Computed properties of Ta2MoCo (Fm-3m)

The starting structure is that of Ta2MoRu (Fm-3m), with Ru replaced by Co.

The geometry is from PBE (GPAW, 650 eV cutoff) under symmetry constraints. Values from the machine-learned potential MACE-MPA-0 follow a separate relaxation.

Computing times, on virtual CPUs of a shared server
Method | k-points | One run
PBE (GPAW) | 10×10×10 | 1.9 min on 4 CPUs
MACE-MPA-0 | n/a | under 1 s on 1 CPU
One run is the wall time to compute the 4-atom cell from scratch, at fixed geometry with those k-points, plus any analysis of its bands, orbitals and charges, which differs between methods.

The density of states is a broadened average over interpolated bands, and can be 20% or more from the value at the Fermi level itself. The Fermi velocity is from interpolated bands, which at times puts it 10 to 20% too low. Bulk Ta2MoCo was computed with parallel spins. At its relaxed geometry under PBE, the lower of two antiparallel starts ends about 35 meV per magnetic atom higher, and no other order was tried.

The crystal is cubic (Fm-3m). Its primitive cell in POSCAR format:
Ta2MoCo
1.0
0 3.1564 3.1564
3.1564 0 3.1564
3.1564 3.1564 0
Co Mo Ta
1 1 2
Direct
0 0 0
0.5 0.5 0.5
0.25 0.25 0.25
0.75 0.75 0.75

Property | PBE | MACE-MPA-0
Formation energy (eV/atom) | −0.142 | −0.157
Spin moment per atom (μB) | 0.24 | n/a
Volume per atom (Å³) | 15.72 | 15.54
Bulk modulus (GPa) | 217 | 243
Density of states at E_F (states/eV per atom) | 0.69 | n/a
Shear modulus (GPa) | 92 | 91
Debye temperature from elasticity (K) | 346 | 344
Highest phonon at Γ (cm⁻¹) | 233 | 230
Mean Fermi velocity (10⁵ m/s) | 3.5 | n/a

It has no band gap in PBE, and the states at the Fermi level are mainly Ta d and Co d. The force field EAM disagrees on the shear modulus, giving 50 GPa.

At 0 K, PBE finds no imaginary vibration at the zone centre.